Relaxed structures from a DFT study of interstitial Cr in GaSb (F-43m)

They can include metastable forms and reference structures, such as a clean host or a free molecule. Learned potentials proposed many of the starting structures, and made any amorphous part.

A periodic cell (CrGa27Sb27, charge +4, atomic moments summing to 2.2 μB), relaxed in r2SCAN+rVV10:
55
Lattice="9.157 0 -9.157 0 9.157 -9.157 9.157 9.157 0" pbc="T T T"
Sb 13.741 13.726 -16.789
Sb 16.775 16.75 -16.778
Sb 10.729 10.708 -16.748
Ga 15.249 12.217 -15.254
Ga 9.161 6.117 -15.233
Ga 12.195 9.142 -15.231
Sb 13.793 16.827 -13.813
Sb 10.674 7.616 -13.717
Sb 7.642 10.706 -13.667
Sb 13.744 10.658 -13.746
Sb 10.671 13.694 -13.735
Sb 16.779 13.727 -13.739
Ga 9.165 3.074 -12.201
Ga 6.147 6.126 -12.207
Ga 12.195 6.103 -12.201
Ga 9.152 9.141 -12.194
Ga 15.236 9.14 -12.202
Ga 12.195 12.13 -12.205
Cr 12.229 15.397 -12.169
Sb 10.676 4.578 -10.68
Sb 7.614 7.636 -10.655
Sb 13.722 7.606 -10.688
Sb 10.658 10.656 -10.663
Sb 16.752 10.7 -10.733
Sb 7.623 13.718 -10.658
Sb 13.728 13.673 -10.658
Sb 4.591 10.694 -10.65
Sb 10.586 16.825 -10.598
Ga 12.199 3.078 -9.164
Ga 9.159 6.111 -9.164
Ga 15.241 6.117 -9.167
Ga 12.201 9.139 -9.17
Ga 6.167 3.016 -9.074
Ga 3.034 6.127 -9.075
Ga 6.107 9.183 -9.13
Ga 9.147 12.208 -9.143
Ga 9.043 0.164 -9.033
Sb 13.665 10.701 -7.65
Sb 7.624 4.623 -7.616
Sb 4.587 7.643 -7.614
Sb 10.657 7.635 -7.633
Sb 7.623 10.692 -7.617
Sb 10.654 13.726 -7.615
Ga 6.202 0.165 -6.201
Ga 12.201 6.119 -6.159
Ga 9.09 3.028 -6.145
Ga 3.041 3.076 -6.078
Ga 6.078 6.114 -6.075
Ga 9.139 9.175 -6.106
Sb 4.563 4.577 -4.566
Sb 7.625 7.63 -4.584
Sb 10.656 10.689 -4.589
Ga 3.042 0.08 -3.03
Ga 6.077 3.082 -3.037
Ga 9.093 6.118 -3.034

A periodic cell (CrGa27Sb27, charge +4, atomic moments summing to 3.4 μB), relaxed in r2SCAN+rVV10:
55
Lattice="9.157 0 -9.157 0 9.157 -9.157 9.157 9.157 0" pbc="T T T"
Sb 13.728 13.718 -16.868
Sb 10.676 10.664 -16.812
Sb 16.779 16.783 -16.806
Ga 9.144 6.146 -15.289
Ga 12.18 9.179 -15.279
Ga 9.172 12.195 -15.278
Sb 10.679 7.617 -13.734
Sb 7.628 10.677 -13.737
Sb 13.736 10.683 -13.737
Sb 10.7 13.721 -13.741
Cr 13.73 13.675 -13.745
Sb 16.773 13.717 -13.735
Sb 13.734 16.776 -13.735
Ga 9.147 9.168 -12.242
Ga 15.294 9.177 -12.188
Ga 18.301 12.195 -12.191
Ga 9.17 15.303 -12.177
Ga 6.141 6.169 -12.117
Ga 12.155 12.181 -12.085
Sb 10.677 4.57 -10.711
Sb 13.733 7.621 -10.71
Sb 4.593 10.669 -10.706
Sb 16.792 10.668 -10.66
Sb 7.642 13.716 -10.701
Sb 10.691 16.783 -10.663
Sb 7.668 7.652 -10.636
Sb 10.641 10.625 -10.648
Sb 13.745 13.725 -10.602
Ga 9.16 6.072 -9.157
Ga 6.066 9.164 -9.154
Ga 12.249 9.168 -9.162
Ga 9.158 12.239 -9.157
Ga 6.133 3.034 -9.108
Ga 3.027 6.136 -9.116
Sb 10.65 7.652 -7.682
Sb 7.673 10.621 -7.672
Sb 7.638 4.572 -7.604
Sb 4.58 7.622 -7.603
Sb 13.72 10.671 -7.61
Sb 10.669 13.718 -7.613
Ga 12.176 6.172 -6.197
Ga 6.169 12.176 -6.225
Ga 6.125 0.014 -6.121
Ga 3.049 3.075 -6.092
Ga 6.105 6.117 -6.091
Ga 9.171 9.165 -6.076
Sb 4.578 4.57 -4.578
Sb 7.636 7.616 -4.583
Sb 10.684 10.677 -4.579
Ga 6.108 3.074 -3.066
Ga 3.054 6.118 -3.065
Ga 3.031 0.014 -3.035
Ga 3.025 3.031 -0.048
Ga 6.13 6.135 -0.037
Ga 9.155 9.158 -0.001

A periodic cell (CrGa27Sb27, charge +2, atomic moments summing to 3.4 μB), relaxed in r2SCAN+rVV10:
55
Lattice="9.157 0 -9.157 0 9.157 -9.157 9.157 9.157 0" pbc="T T T"
Sb 10.669 10.655 -16.802
Sb 13.731 13.714 -16.797
Sb 16.77 16.792 -16.798
Sb 16.76 13.719 -13.758
Sb 10.663 7.594 -13.749
Sb 13.722 10.62 -13.747
Sb 7.62 10.696 -13.744
Sb 10.681 13.718 -13.735
Cr 13.728 13.684 -13.748
Sb 13.718 16.839 -13.748
Ga 9.134 9.144 -12.263
Ga 6.116 6.18 -12.188
Ga 12.145 12.123 -12.164
Ga 18.281 12.194 -12.206
Ga 9.152 15.27 -12.193
Sb 10.673 4.555 -10.704
Sb 7.647 7.642 -10.66
Sb 13.724 7.595 -10.696
Sb 10.635 10.611 -10.663
Sb 4.569 10.694 -10.696
Sb 16.779 10.654 -10.686
Sb 7.619 13.715 -10.694
Sb 13.713 13.716 -10.697
Sb 10.675 16.79 -10.691
Ga 12.178 3.037 -9.16
Ga 9.14 6.053 -9.17
Ga 6.045 9.146 -9.173
Ga 12.237 9.143 -9.165
Ga 9.145 12.215 -9.169
Ga 15.264 12.192 -9.175
Ga 12.174 15.269 -9.169
Sb 10.637 7.638 -7.678
Sb 7.651 10.611 -7.677
Sb 7.613 4.555 -7.632
Sb 4.563 7.595 -7.639
Sb 13.713 10.692 -7.642
Sb 10.668 13.716 -7.641
Ga 6.144 12.121 -6.174
Ga 6.11 0.032 -6.136
Ga 9.162 3.039 -6.13
Ga 6.092 6.09 -6.112
Ga 12.166 6.177 -6.15
Ga 3.017 9.128 -6.133
Ga 9.149 9.141 -6.078
Ga 12.196 12.219 -6.111
Ga 9.134 15.269 -6.141
Sb 4.563 4.573 -4.59
Sb 7.621 7.595 -4.585
Sb 10.661 10.695 -4.596
Ga 6.088 3.064 -3.069
Ga 3.037 6.09 -3.066
Ga 3.014 0.033 -3.045
Ga 6.113 9.129 -3.042
Ga 6.114 6.112 -0.009
Ga 9.145 9.142 -0.009

A periodic cell (CrGa27Sb27, atomic moments summing to 3.4 μB), relaxed in r2SCAN+rVV10:
55
Lattice="9.157 0 -9.157 0 9.157 -9.157 9.157 9.157 0" pbc="T T T"
Sb 10.674 10.681 -16.794
Sb 13.742 13.737 -16.789
Sb 16.794 16.788 -16.786
Ga 12.201 9.161 -15.271
Sb 10.694 7.625 -13.748
Sb 7.633 10.687 -13.735
Sb 13.732 10.698 -13.737
Sb 10.68 13.738 -13.732
Cr 13.767 13.716 -13.749
Sb 16.879 13.767 -13.723
Sb 13.728 16.855 -13.735
Ga 9.152 9.132 -12.237
Ga 15.262 9.16 -12.207
Ga 15.254 15.262 -12.219
Ga 12.176 12.182 -12.115
Sb 10.69 4.574 -10.686
Sb 7.616 7.628 -10.699
Sb 13.733 7.628 -10.689
Sb 10.654 10.648 -10.663
Sb 4.577 10.688 -10.681
Sb 16.787 10.688 -10.684
Sb 7.629 13.731 -10.683
Sb 10.677 16.789 -10.672
Sb 13.733 13.763 -10.61
Ga 9.139 6.083 -9.18
Ga 6.078 9.134 -9.164
Ga 12.227 9.151 -9.157
Ga 18.303 9.155 -9.161
Ga 3.045 12.198 -9.156
Ga 9.156 12.212 -9.159
Ga 15.264 12.191 -9.148
Ga 12.173 15.256 -9.134
Sb 10.649 7.65 -7.667
Sb 7.654 10.648 -7.66
Sb 7.627 4.578 -7.63
Sb 4.566 7.627 -7.625
Sb 13.734 10.682 -7.627
Sb 10.687 13.716 -7.627
Ga 6.117 0.01 -6.123
Ga 9.154 3.045 -6.113
Ga 6.099 6.101 -6.107
Ga 12.175 6.183 -6.138
Ga 9.159 9.15 -6.088
Ga 6.217 12.184 -6.132
Ga 12.212 12.198 -6.102
Ga 9.181 15.255 -6.138
Sb 4.579 4.574 -4.581
Sb 7.625 7.63 -4.581
Sb 10.689 10.68 -4.58
Ga 6.103 3.048 -3.053
Ga 3.053 6.097 -3.057
Ga 3.026 0.01 -3.034
Ga 9.153 6.112 -3.043
Ga 9.173 12.184 -3.046
Ga 6.115 6.113 -0.001

A periodic cell (CrGa27Sb27, charge +1, atomic moments summing to 4 μB), relaxed in r2SCAN+rVV10:
55
Lattice="9.157 0 -9.157 0 9.157 -9.157 9.157 9.157 0" pbc="T T T"
Sb 10.667 10.667 -16.804
Sb 13.719 13.727 -16.812
Sb 16.776 16.786 -16.803
Sb 10.67 7.61 -13.753
Sb 10.66 13.728 -13.75
Sb 7.609 10.68 -13.748
Sb 13.72 10.659 -13.748
Cr 13.731 13.709 -13.741
Sb 16.784 13.727 -13.741
Sb 13.724 16.788 -13.743
Ga 9.143 9.146 -12.256
Ga 6.146 6.153 -12.161
Ga 12.145 12.152 -12.169
Sb 10.677 4.558 -10.704
Sb 13.725 7.61 -10.7
Sb 7.658 7.656 -10.65
Sb 10.643 10.636 -10.669
Sb 4.565 10.68 -10.704
Sb 16.775 10.667 -10.691
Sb 7.616 13.723 -10.697
Sb 13.725 13.729 -10.678
Sb 10.667 16.785 -10.692
Ga 9.143 6.047 -9.168
Ga 6.052 9.145 -9.168
Ga 12.227 9.14 -9.169
Ga 9.143 12.217 -9.169
Ga 15.256 12.181 -9.164
Ga 12.176 15.261 -9.166
Sb 10.632 7.646 -7.679
Sb 7.641 10.635 -7.67
Sb 7.61 4.558 -7.633
Sb 4.559 7.609 -7.636
Sb 13.718 10.678 -7.635
Sb 10.668 13.722 -7.639
Ga 12.148 6.149 -6.166
Ga 6.14 12.15 -6.168
Ga 9.143 3.025 -6.126
Ga 6.088 6.09 -6.113
Ga 3.024 9.138 -6.129
Ga 9.141 9.141 -6.084
Ga 15.256 9.15 -6.127
Ga 12.195 12.206 -6.114
Ga 9.138 15.26 -6.133
Sb 4.562 4.571 -4.59
Sb 7.612 7.61 -4.586
Sb 10.674 10.677 -4.592
Ga 6.089 3.051 -3.067
Ga 3.038 6.092 -3.067
Ga 6.103 9.141 -3.051
Ga 12.184 9.15 -3.055
Ga 9.144 12.18 -3.054
Ga 9.145 6.105 -3.048
Ga 3.029 3.025 -0.015
Ga 6.109 6.105 -0.013
Ga 9.143 9.148 -0.012

A periodic cell (CrGa27Sb27, charge +3, atomic moments summing to 2.7 μB), relaxed in r2SCAN+rVV10:
55
Lattice="9.157 0 -9.157 0 9.157 -9.157 9.157 9.157 0" pbc="T T T"
Sb 10.726 10.702 -16.751
Sb 13.733 13.732 -16.787
Sb 16.774 16.763 -16.78
Ga 15.243 12.215 -15.257
Ga 9.16 6.121 -15.238
Ga 12.198 9.132 -15.236
Sb 13.796 16.848 -13.832
Sb 10.677 7.618 -13.716
Sb 7.653 10.708 -13.674
Sb 13.741 10.657 -13.744
Sb 10.675 13.703 -13.718
Sb 16.771 13.732 -13.746
Ga 9.156 3.078 -12.2
Ga 6.125 6.11 -12.194
Ga 12.199 6.097 -12.201
Ga 9.155 9.132 -12.196
Ga 15.236 9.132 -12.2
Ga 12.195 12.12 -12.201
Cr 12.255 15.443 -12.149
Sb 10.674 4.58 -10.68
Sb 7.609 7.638 -10.664
Sb 13.715 7.617 -10.682
Sb 4.582 10.683 -10.664
Sb 10.652 10.656 -10.656
Sb 16.754 10.693 -10.724
Sb 7.618 13.728 -10.655
Sb 13.734 13.654 -10.659
Sb 10.574 16.844 -10.595
Ga 12.201 3.074 -9.168
Ga 9.157 6.114 -9.17
Ga 15.239 6.119 -9.163
Ga 12.199 9.134 -9.164
Ga 6.17 3.019 -9.064
Ga 3.044 6.117 -9.096
Ga 6.106 9.176 -9.137
Ga 9.146 12.21 -9.146
Ga 9.054 0.144 -9.036
Sb 7.63 4.627 -7.61
Sb 4.583 7.642 -7.622
Sb 10.652 7.642 -7.629
Sb 7.617 10.701 -7.62
Sb 13.674 10.69 -7.64
Sb 10.656 13.728 -7.621
Ga 6.206 0.145 -6.182
Ga 9.111 3.042 -6.139
Ga 3.043 3.078 -6.079
Ga 6.08 6.115 -6.078
Ga 12.193 6.119 -6.148
Ga 9.134 9.173 -6.11
Sb 4.567 4.58 -4.566
Sb 7.621 7.64 -4.582
Sb 10.654 10.685 -4.588
Ga 3.037 0.056 -3.039
Ga 6.084 3.078 -3.041
Ga 9.1 6.115 -3.042

A periodic cell (CrGa27Sb27, charge +3, atomic moments summing to 3.9 μB), relaxed in r2SCAN+rVV10:
55
Lattice="9.157 0 -9.157 0 9.157 -9.157 9.157 9.157 0" pbc="T T T"
Sb 13.735 13.726 -16.783
Sb 16.779 16.756 -16.776
Sb 10.723 10.7 -16.749
Ga 15.25 12.224 -15.258
Ga 9.157 6.117 -15.241
Ga 12.204 9.145 -15.241
Sb 13.812 16.862 -13.834
Sb 10.678 7.611 -13.72
Sb 7.652 10.701 -13.675
Sb 13.74 10.66 -13.742
Sb 10.671 13.696 -13.727
Sb 16.77 13.724 -13.734
Ga 9.156 3.08 -12.211
Ga 12.196 6.107 -12.2
Ga 9.152 9.14 -12.193
Ga 15.241 9.148 -12.205
Ga 12.195 12.154 -12.198
Ga 15.246 15.284 -12.224
Cr 12.248 15.43 -12.154
Sb 10.671 4.569 -10.676
Sb 7.601 7.617 -10.672
Sb 13.718 7.611 -10.682
Sb 4.57 10.667 -10.671
Sb 10.654 10.652 -10.657
Sb 16.756 10.694 -10.717
Sb 7.623 13.719 -10.663
Sb 13.741 13.658 -10.65
Sb 10.57 16.859 -10.581
Ga 12.208 3.081 -9.163
Ga 9.154 6.128 -9.165
Ga 15.243 6.122 -9.161
Ga 12.195 9.145 -9.157
Ga 6.151 3.038 -9.089
Ga 3.018 6.13 -9.137
Ga 6.097 9.177 -9.143
Ga 9.142 12.217 -9.143
Ga 9.057 0.148 -9.048
Sb 7.628 4.613 -7.612
Sb 4.571 7.622 -7.631
Sb 10.663 7.623 -7.617
Sb 7.617 10.677 -7.62
Sb 13.681 10.693 -7.642
Sb 10.664 13.718 -7.623
Ga 6.196 0.15 -6.184
Ga 3.033 3.079 -6.08
Ga 9.118 3.053 -6.127
Ga 6.08 6.13 -6.082
Ga 12.216 6.129 -6.115
Ga 9.14 9.177 -6.1
Sb 4.567 4.572 -4.567
Sb 7.628 7.624 -4.572
Sb 10.668 10.666 -4.571
Ga 3.04 0.025 -3.043
Ga 6.08 3.081 -3.033
Ga 9.132 6.128 -3.022

A periodic cell (CrGa27Sb27, charge +2, atomic moments summing to 3.3 μB), relaxed in r2SCAN+rVV10:
55
Lattice="9.157 0 -9.157 0 9.157 -9.157 9.157 9.157 0" pbc="T T T"
Sb 10.674 10.657 -16.831
Sb 13.695 13.763 -16.839
Sb 16.763 16.794 -16.832
Ga 12.204 9.191 -15.264
Ga 9.168 12.183 -15.279
Ga 15.215 12.284 -15.274
Ga 18.297 15.3 -15.298
Sb 10.671 7.636 -13.766
Sb 7.608 10.658 -13.78
Sb 13.718 10.723 -13.768
Sb 10.656 13.731 -13.768
Sb 16.777 13.776 -13.766
Sb 13.711 16.785 -13.787
Ga 15.208 9.178 -12.254
Ga 9.165 9.192 -12.242
Ga 12.187 12.229 -12.242
Ga 15.224 15.276 -12.237
Sb 10.705 4.503 -10.768
Sb 4.541 10.681 -10.751
Sb 7.634 7.623 -10.72
Sb 13.703 7.631 -10.728
Sb 10.656 10.721 -10.719
Sb 16.764 10.66 -10.732
Sb 13.715 13.737 -10.722
Sb 7.592 13.764 -10.727
Sb 10.658 16.79 -10.719
Ga 9.216 6.005 -9.265
Ga 15.232 6.13 -9.195
Ga 12.171 9.179 -9.229
Ga 6.081 9.257 -9.198
Ga 3.051 12.191 -9.169
Ga 15.213 12.182 -9.225
Ga 9.159 12.282 -9.213
Ga 12.205 15.277 -9.209
Sb 7.612 4.501 -7.676
Cr 7.584 7.485 -7.726
Sb 10.653 7.628 -7.688
Sb 13.701 10.66 -7.678
Sb 7.612 10.787 -7.662
Sb 10.674 13.776 -7.659
Sb 4.566 7.627 -7.645
Ga 15.235 9.154 -6.153
Ga 12.175 12.201 -6.181
Ga 6.029 6.016 -6.071
Ga 12.167 6.104 -6.13
Ga 9.135 9.23 -6.136
Sb 4.522 4.509 -4.582
Sb 7.592 7.629 -4.616
Sb 10.675 10.691 -4.605
Ga 6.123 3.04 -3.082
Ga 3.033 6.116 -3.094
Ga 9.144 6.11 -3.092
Ga 12.184 9.131 -3.101
Ga 9.095 12.201 -3.108
Ga 9.133 9.157 -0.038

A periodic cell (CrGa27Sb27, charge +2, atomic moments summing to 3.3 μB), relaxed in r2SCAN+rVV10:
55
Lattice="9.157 0 -9.157 0 9.157 -9.157 9.157 9.157 0" pbc="T T T"
Sb 13.751 13.694 -16.778
Sb 16.797 16.745 -16.785
Sb 10.59 10.724 -16.706
Ga 12.19 9.141 -15.26
Ga 12.223 15.25 -15.275
Sb 10.678 7.587 -13.743
Sb 7.632 10.622 -13.74
Sb 13.742 10.643 -13.75
Sb 10.739 13.72 -13.709
Sb 16.793 13.705 -13.735
Sb 13.753 16.748 -13.738
Ga 9.167 9.127 -12.204
Ga 12.216 12.145 -12.201
Ga 15.267 15.227 -12.216
Ga 12.232 18.306 -12.238
Sb 4.661 10.723 -10.775
Sb 10.682 4.536 -10.69
Sb 7.629 7.586 -10.694
Sb 13.74 7.592 -10.686
Sb 10.691 10.628 -10.682
Sb 16.798 10.645 -10.691
Sb 13.751 13.679 -10.707
Sb 10.682 16.716 -10.704
Sb 7.665 13.717 -10.638
Ga 12.214 3.059 -9.155
Ga 9.171 6.091 -9.164
Ga 6.113 9.141 -9.186
Ga 12.212 9.11 -9.163
Ga 9.172 12.146 -9.154
Ga 15.251 12.152 -9.169
Ga 6.098 15.246 -9.154
Ga 12.203 15.162 -9.172
Cr 3.079 9.276 -9.129
Ga 9.15 18.295 -9.145
Sb 7.606 4.558 -7.683
Sb 4.592 7.53 -7.628
Sb 10.689 7.593 -7.633
Sb 7.621 10.645 -7.63
Sb 13.73 10.634 -7.645
Sb 10.668 13.682 -7.622
Ga 6.154 6.052 -6.058
Ga 9.171 9.134 -6.125
Ga 15.256 9.128 -6.126
Ga 6.117 12.181 -6.095
Ga 12.205 12.151 -6.126
Ga 9.156 15.224 -6.105
Ga 9.068 3.166 -6.01
Sb 4.532 4.557 -4.609
Sb 7.637 7.634 -4.581
Sb 10.674 10.652 -4.58
Ga 6.202 3.165 -3.147
Ga 9.121 6.058 -3.097
Ga 9.154 12.184 -3.057
Ga 3.049 6.091 -3.043
Ga 6.096 9.134 -3.044

A periodic cell (CrGa27Sb27, charge +1, atomic moments summing to 4 μB), relaxed in r2SCAN+rVV10:
55
Lattice="9.157 0 -9.157 0 9.157 -9.157 9.157 9.157 0" pbc="T T T"
Ga 15.277 15.258 -18.292
Sb 10.716 10.723 -16.754
Sb 13.749 13.762 -16.752
Sb 16.781 16.801 -16.755
Ga 6.124 9.178 -15.206
Ga 12.263 9.2 -15.17
Ga 9.171 12.232 -15.232
Ga 15.27 12.215 -15.249
Ga 12.223 15.285 -15.231
Ga 9.096 6.049 -15.137
Sb 10.695 7.645 -13.659
Sb 7.651 10.713 -13.71
Sb 13.774 10.72 -13.665
Sb 16.757 13.704 -13.65
Sb 10.696 13.757 -13.714
Sb 13.749 16.802 -13.702
Ga 9.197 3.049 -12.159
Ga 6.105 6.137 -12.154
Ga 12.241 6.097 -12.16
Ga 15.28 9.14 -12.171
Ga 3.083 9.179 -12.181
Ga 9.154 9.192 -12.166
Ga 6.126 12.229 -12.187
Ga 12.193 12.228 -12.172
Ga 9.157 15.255 -12.191
Sb 4.601 10.709 -10.666
Sb 16.769 10.719 -10.663
Sb 13.764 13.721 -10.659
Sb 7.645 13.75 -10.657
Sb 10.69 16.801 -10.685
Sb 10.701 4.591 -10.638
Sb 13.749 7.642 -10.643
Sb 7.64 7.659 -10.644
Sb 10.694 10.696 -10.646
Ga 9.147 0.063 -9.168
Ga 3.12 6.091 -9.165
Ga 6.116 3.06 -9.083
Ga 9.175 6.127 -9.131
Ga 6.132 9.198 -9.138
Ga 12.226 9.169 -9.124
Ga 3.094 12.229 -9.135
Ga 9.164 12.224 -9.136
Sb 7.656 4.604 -7.607
Sb 10.699 7.648 -7.606
Sb 4.629 7.662 -7.592
Sb 7.657 10.703 -7.599
Sb 13.745 10.685 -7.583
Sb 10.697 13.724 -7.581
Cr 1.477 7.54 -7.525
Ga 6.136 6.113 -6.066
Ga 9.181 9.171 -6.079
Ga 3.086 3.055 -6.045
Sb 7.653 7.649 -4.553
Sb 4.601 4.605 -4.549
Sb 10.7 10.693 -4.546

A periodic cell (CrGa27Sb27, atomic moments summing to 3.4 μB), relaxed in r2SCAN+rVV10:
55
Lattice="9.157 0 -9.157 0 9.157 -9.157 9.157 9.157 0" pbc="T T T"
Sb 10.678 10.694 -16.806
Sb 13.914 13.804 -16.774
Sb 16.824 16.778 -16.83
Ga 9.089 12.125 -15.183
Sb 10.7 7.622 -13.767
Sb 13.748 10.685 -13.775
Sb 16.826 13.716 -13.758
Sb 13.72 16.76 -13.771
Sb 7.585 10.607 -13.718
Sb 10.667 13.728 -13.717
Ga 15.264 15.227 -12.26
Ga 9.189 9.127 -12.223
Ga 12.226 12.19 -12.237
Sb 10.723 4.575 -10.7
Sb 7.621 7.617 -10.731
Sb 13.757 7.632 -10.716
Sb 4.622 10.657 -10.715
Sb 10.704 10.671 -10.712
Sb 16.796 10.675 -10.722
Sb 7.673 13.719 -10.729
Sb 13.748 13.721 -10.71
Sb 10.69 16.785 -10.707
Ga 9.158 6.142 -9.199
Ga 6.131 9.137 -9.169
Ga 12.237 9.155 -9.196
Ga 3.23 12.225 -9.174
Ga 9.185 12.198 -9.19
Ga 15.277 12.189 -9.191
Ga 12.226 15.254 -9.19
Sb 4.588 7.627 -7.659
Sb 10.698 7.668 -7.654
Sb 7.67 10.668 -7.669
Sb 13.756 10.675 -7.655
Sb 10.707 13.725 -7.662
Cr 10.762 4.415 -7.62
Sb 7.645 4.561 -7.645
Ga 12.223 6.07 -6.159
Ga 15.256 9.099 -6.158
Ga 6.117 6.103 -6.124
Ga 3.061 9.158 -6.135
Ga 9.166 9.163 -6.119
Ga 6.164 12.164 -6.124
Ga 12.228 12.197 -6.131
Ga 9.179 15.245 -6.136
Sb 4.595 4.567 -4.605
Sb 7.637 7.639 -4.609
Sb 10.706 10.683 -4.596
Ga 6.114 3.051 -3.069
Ga 3.079 6.106 -3.082
Ga 9.15 6.113 -3.082
Ga 12.214 9.14 -3.072
Ga 6.105 9.158 -3.091
Ga 9.182 12.194 -3.066
Ga 6.171 6.113 -0.091
Ga 9.168 9.161 -0.037

A periodic cell (CrGa27Sb27, atomic moments summing to 3.3 μB), relaxed in r2SCAN+rVV10:
55
Lattice="9.157 0 -9.157 0 9.157 -9.157 9.157 9.157 0" pbc="T T T"
Ga 15.245 15.245 -18.298
Sb 10.731 10.638 -16.886
Sb 13.724 13.715 -16.783
Sb 16.78 16.781 -16.788
Cr 11.089 11.075 -14.209
Sb 10.717 7.638 -13.776
Sb 13.812 10.64 -13.773
Sb 7.618 10.724 -13.759
Sb 16.804 13.726 -13.761
Sb 13.74 16.798 -13.758
Sb 10.65 13.869 -13.731
Ga 15.285 15.272 -12.256
Ga 9.193 9.21 -12.247
Ga 12.194 12.252 -12.197
Sb 10.69 4.565 -10.708
Sb 7.671 7.645 -10.745
Sb 13.72 7.614 -10.673
Sb 4.582 10.66 -10.704
Sb 10.688 10.714 -10.65
Sb 16.789 10.667 -10.703
Sb 7.603 13.713 -10.661
Sb 13.761 13.744 -10.728
Sb 10.675 16.781 -10.699
Ga 9.186 6.125 -9.202
Ga 6.145 9.153 -9.207
Ga 12.208 9.156 -9.156
Ga 15.262 12.195 -9.191
Ga 12.195 15.227 -9.208
Ga 9.137 12.194 -9.136
Sb 7.63 4.61 -7.7
Sb 4.652 7.552 -7.727
Sb 10.683 7.638 -7.641
Sb 7.63 10.658 -7.631
Sb 13.742 10.687 -7.645
Sb 10.689 13.729 -7.644
Ga 9.113 3.128 -6.165
Ga 3.169 9.028 -6.221
Ga 6.11 0.007 -6.113
Ga 6.127 6.078 -6.111
Ga 12.217 6.123 -6.127
Ga 9.157 9.141 -6.103
Ga 6.125 12.195 -6.129
Ga 12.217 12.204 -6.117
Ga 9.169 15.257 -6.123
Sb 4.582 4.577 -4.59
Sb 7.619 7.628 -4.584
Sb 10.688 10.676 -4.594
Ga 6.09 3.042 -3.054
Ga 3.054 6.098 -3.067
Ga 12.204 9.141 -3.069
Ga 9.158 12.192 -3.07
Ga 9.088 6.113 -3.008
Ga 6.097 9.112 -3.034
Ga 3.081 3.044 -0.042
Ga 9.135 9.122 -0.02

A periodic cell (CrGa64Sb64, charge +2, atomic moments summing to 3.3 μB), relaxed in r2SCAN+rVV10:
129
Lattice="-12.2093 0 12.2093 0 12.2093 12.2093 -12.2093 12.2093 0" pbc="T T T"
Ga -0.007 0.015 0.009
Ga -3.045 3.05 0.008
Ga -9.177 9.185 0.008
Ga -3.044 0.016 3.045
Ga -6.098 3.068 3.047
Ga -0.005 3.05 3.047
Ga -9.156 6.118 3.056
Ga -3.05 6.103 3.053
Ga -12.211 9.17 3.052
Ga -6.106 9.162 3.055
Ga -9.165 12.214 3.053
Sb -4.579 4.585 4.581
Sb -7.63 7.636 4.579
Sb -10.682 10.681 4.579
Sb -13.735 13.74 4.58
Ga -6.085 0.041 6.085
Ga -9.156 3.075 6.107
Ga -3.044 3.069 6.099
Ga -12.209 6.118 6.107
Ga -6.103 6.114 6.104
Ga -15.259 9.185 6.085
Ga -9.156 9.162 6.106
Ga -3.054 9.162 6.106
Ga -12.21 12.212 6.097
Ga -6.106 12.212 6.107
Ga -9.176 15.252 6.089
Sb -7.631 4.592 7.631
Sb -10.684 7.636 7.632
Sb -4.578 7.636 7.63
Sb -13.734 10.684 7.629
Sb -7.63 10.685 7.631
Sb -10.684 13.729 7.63
Sb -16.783 13.758 7.633
Sb -13.734 16.8 7.633
Ga -15.25 12.23 9.139
Ga -12.221 15.253 9.137
Ga -9.179 0.043 9.179
Ga -12.216 3.069 9.166
Ga -6.106 3.074 9.155
Ga -15.26 6.101 9.176
Ga -9.158 6.115 9.158
Ga -3.054 6.118 9.156
Ga -18.277 9.241 9.197
Ga -12.209 9.162 9.154
Ga -6.106 9.162 9.156
Ga -0.005 9.186 9.178
Ga -9.156 12.21 9.155
Ga -3.051 12.213 9.166
Ga -6.086 15.252 9.177
Ga -9.215 18.259 9.216
Sb -10.682 4.586 10.682
Sb -13.731 7.633 10.684
Sb -7.631 7.636 10.684
Sb -16.756 10.719 10.715
Sb -10.682 10.682 10.681
Sb -4.578 10.681 10.682
Sb -13.735 13.739 10.687
Sb -7.629 13.728 10.684
Sb -19.837 13.759 10.687
Sb -10.715 16.748 10.718
Sb -16.788 16.799 10.683
Sb -13.736 19.845 10.683
Ga -9.166 3.068 12.215
Ga -18.297 6.101 12.215
Ga -12.211 6.103 12.21
Ga -6.107 6.117 12.209
Ga -15.249 9.148 12.22
Ga -9.155 9.162 12.207
Ga -3.051 9.169 12.211
Ga -18.331 12.23 12.219
Ga -12.206 12.211 12.205
Ga -6.096 12.212 12.209
Ga -15.265 15.273 12.205
Ga -9.135 15.253 12.221
Ga -12.218 18.332 12.218
Sb -13.735 4.579 13.737
Sb -16.786 7.633 13.741
Sb -10.685 7.633 13.73
Sb -19.841 10.685 13.739
Sb -13.736 10.691 13.736
Sb -7.629 10.685 13.732
Sb -22.891 13.74 13.736
Sb -16.783 13.739 13.735
Sb -10.688 13.74 13.735
Sb -4.58 13.739 13.736
Sb -19.841 16.798 13.736
Sb -13.735 16.789 13.735
Sb -7.632 16.799 13.737
Sb -16.788 19.845 13.735
Sb -10.683 19.845 13.737
Sb -13.736 22.898 13.736
Ga -12.22 9.148 15.249
Ga -9.138 12.231 15.249
Ga -18.333 15.254 15.248
Ga -9.176 6.101 15.257
Ga -6.085 9.185 15.255
Ga -15.267 12.212 15.267
Ga -12.206 15.274 15.265
Ga -15.251 18.333 15.251
Sb -13.739 7.633 16.788
Sb -16.79 10.684 16.79
Sb -10.715 10.721 16.753
Sb -19.842 13.732 16.788
Sb -13.735 13.74 16.783
Sb -7.634 13.758 16.785
Sb -22.898 16.783 16.782
Sb -16.755 16.75 16.754
Sb -10.684 16.799 16.789
Sb -13.736 19.846 16.789
Sb -19.84 19.85 16.769
Sb -16.784 22.916 16.782
Ga -12.212 6.101 18.298
Ga -9.199 9.239 18.271
Ga -12.219 12.231 18.331
Ga -15.249 15.255 18.332
Ga -18.26 18.258 18.256
Sb -13.737 10.684 19.841
Sb -16.786 13.731 19.843
Sb -10.689 13.76 19.838
Sb -19.841 16.756 19.843
Sb -13.736 16.799 19.841
Cr -19.84 19.819 19.841
Sb -16.774 19.848 19.839
Sb -22.909 19.851 19.843
Sb -19.844 22.959 19.839
Sb -13.736 13.739 22.893
Sb -16.781 16.782 22.901
Sb -19.842 19.849 22.913
Sb -22.897 22.915 22.899
